Relaxed structures: Ru9Ni

In Ru9Ni, every Ni atom was replaced by Co, Ir or Pt. Each began in the structure of Ru9Ni, and the atoms and the lattice relaxed within its symmetry.

Ru9Ni (P-6m2), relaxed in BEEF-vdW (VASP):
{"group": "P-6m2", "cell": {"a": 2.722, "c": 21.31}, "sites": [["Ni", "1e", "2/3", "1/3", 0], ["Ru", "1d", "1/3", "2/3", 0.5], ["Ru", "2h", "1/3", "2/3", 0.0971], ["Ru", "2h", "1/3", "2/3", 0.2976], ["Ru", "2i", "2/3", "1/3", 0.1962], ["Ru", "2i", "2/3", "1/3", 0.3991]]}

Ru9Co (P-6m2), spin-polarized, relaxed in BEEF-vdW (VASP):
{"group": "P-6m2", "cell": {"a": 2.721, "c": 21.306}, "sites": [["Co", "1e", "2/3", "1/3", 0], ["Ru", "1d", "1/3", "2/3", 0.5], ["Ru", "2h", "1/3", "2/3", 0.0963], ["Ru", "2h", "1/3", "2/3", 0.2976], ["Ru", "2i", "2/3", "1/3", 0.1962], ["Ru", "2i", "2/3", "1/3", 0.399]]}

Ru9Ir (P-6m2), relaxed in PBEsol (VASP):
{"group": "P-6m2", "cell": {"a": 2.695, "c": 21.297}, "sites": [["Ir", "1e", "2/3", "1/3", 0], ["Ru", "1d", "1/3", "2/3", 0.5], ["Ru", "2h", "1/3", "2/3", 0.1026], ["Ru", "2h", "1/3", "2/3", 0.3008], ["Ru", "2i", "2/3", "1/3", 0.2011], ["Ru", "2i", "2/3", "1/3", 0.4005]]}

Ru9Ir (P-6m2), relaxed in BEEF-vdW (VASP):
{"group": "P-6m2", "cell": {"a": 2.733, "c": 21.6}, "sites": [["Ir", "1e", "2/3", "1/3", 0], ["Ru", "1d", "1/3", "2/3", 0.5], ["Ru", "2h", "1/3", "2/3", 0.1026], ["Ru", "2h", "1/3", "2/3", 0.3007], ["Ru", "2i", "2/3", "1/3", 0.201], ["Ru", "2i", "2/3", "1/3", 0.4005]]}

Ru9Pt (P-6m2), relaxed in BEEF-vdW (VASP):
{"group": "P-6m2", "cell": {"a": 2.739, "c": 21.722}, "sites": [["Pt", "1e", "2/3", "1/3", 0], ["Ru", "1d", "1/3", "2/3", 0.5], ["Ru", "2h", "1/3", "2/3", 0.1066], ["Ru", "2h", "1/3", "2/3", 0.3019], ["Ru", "2i", "2/3", "1/3", 0.2028], ["Ru", "2i", "2/3", "1/3", 0.4013]]}
